Relaxed structures: B4N3P

In B4N3P, every P atom was replaced by As or Sb. Each began in the structure of B4N3P, and the atoms and the lattice relaxed within its symmetry.

B4N3As (Pmm2), relaxed in PBEsol (VASP):
{"group": "Pmm2", "cell": {"a": 2.748, "b": 5.637, "c": 3.897}, "sites": [["As", "1b", 0, 0.5, 0.2487], ["B", "1c", 0.5, 0, 0.481], ["B", "1d", 0.5, 0.5, 0.5884], ["B", "2g", 0, 0.2077, 0.9734], ["N", "1a", 0, 0, 0.2401], ["N", "2h", 0.5, 0.2231, 0.7475]]}

B4N3Sb (Pmm2), unstable to distortion according to a learned potential, relaxed in PBEsol (VASP):
{"group": "Pmm2", "cell": {"a": 2.659, "b": 6.479, "c": 3.909}, "sites": [["B", "1c", 0.5, 0, 0.4753], ["B", "1d", 0.5, 0.5, 0.6777], ["B", "2g", 0, 0.1743, 0.9587], ["N", "1a", 0, 0, 0.2404], ["N", "2h", 0.5, 0.1869, 0.7447], ["Sb", "1b", 0, 0.5, 0.1999]]}

B4N3As (Pmm2), held on the lattice of B4N3P, relaxed in PBEsol (VASP):
{"group": "Pmm2", "cell": {"a": 2.714, "b": 5.508, "c": 3.846}, "sites": [["As", "1b", 0, 0.5, 0.2492], ["B", "1c", 0.5, 0, 0.4801], ["B", "1d", 0.5, 0.5, 0.5905], ["B", "2g", 0, 0.2077, 0.972], ["N", "1a", 0, 0, 0.2417], ["N", "2h", 0.5, 0.2235, 0.7473]]}
